Computed properties of W2Ru3Ni (Cm)

This crystal was built from W2Mo3Ni (Cm; itself made from Mo by substitution) by replacing Mo by Ru.

The geometry is from r2SCAN (our DFT code, 500 eV cutoff) under symmetry constraints. Values from the hybrid HSE06 (our DFT code), the machine-learned potential MACE-MPA-0 and the hybrid HISS (our DFT code) follow a separate relaxation.

Computing times, on virtual CPUs of a shared AMD EPYC server
Method | k-points | One run
r2SCAN (our DFT code) | 15×15×5 | 3.6 min on 1 CPU
r2SCAN (VASP) | 15×15×5 | not given
r2SCAN+rVV10 (our DFT code) | 15×15×5 | 2.2 min on 1 CPU
HSE06 (our DFT code) | 12×12×4 | 87 s on 8 CPUs
HISS (our DFT code) | 12×12×4 | 2.3 min on 6 CPUs
MACE-MPA-0 | n/a | under 1 s on 1 CPU
One run is the wall time to compute the 6-atom cell from scratch, at fixed geometry with those k-points, plus any analysis of its bands, orbitals and charges, which differs between methods.

The properties listed below are for a state with no moment on Ni. HSE06 tends to make a metal's bands too wide and its moments too large, so a GGA is often nearer to measurement. HISS tends to make a metal's bands too wide and its moments too large, so a GGA is often nearer to measurement. HISS is a doubly range-separated hybrid on PBE, with exact exchange only at middle range. The density of states is a broadened average over interpolated bands, and can be 20% or more from the value at the Fermi level itself.

The crystal is monoclinic (Cm). Its primitive cell in JSON:
{"lattice_angstrom": [[4.479, -1.3616, 0.0305], [4.479, 1.3616, 0.0305], [-3.2077, 0.0, 6.8406]], "species": ["Ni", "Ru", "Ru", "Ru", "W", "W"], "fractional": [[0.6599, 0.6599, 0.8259], [0.0039, 0.0039, 0.0079], [0.6735, 0.6735, 0.3365], [0.3319, 0.3319, 0.1554], [0.3354, 0.3354, 0.6848], [0.9956, 0.9956, 0.4895]]}

Method | Formation energy (eV/atom) | Volume per atom (Å³) | Bulk modulus (GPa) | Density of states at E_F (states/eV per atom)
r2SCAN | 0.168 | 13.95 | n/a | 1.01
HSE06 | 0.211 | 13.79 | n/a | 0.71
MACE-MPA-0 | 0.117 | 14.26 | 254 | n/a
HISS | n/a | 13.66 | n/a | 0.63

It has no band gap in r2SCAN, and the states at the Fermi level are mainly Ru d and W d. It has none in HSE06 or HISS either.

At 0 K, MACE-MPA-0 finds no imaginary vibration in a supercell of 48 atoms. In r2SCAN it is unstable against its elements.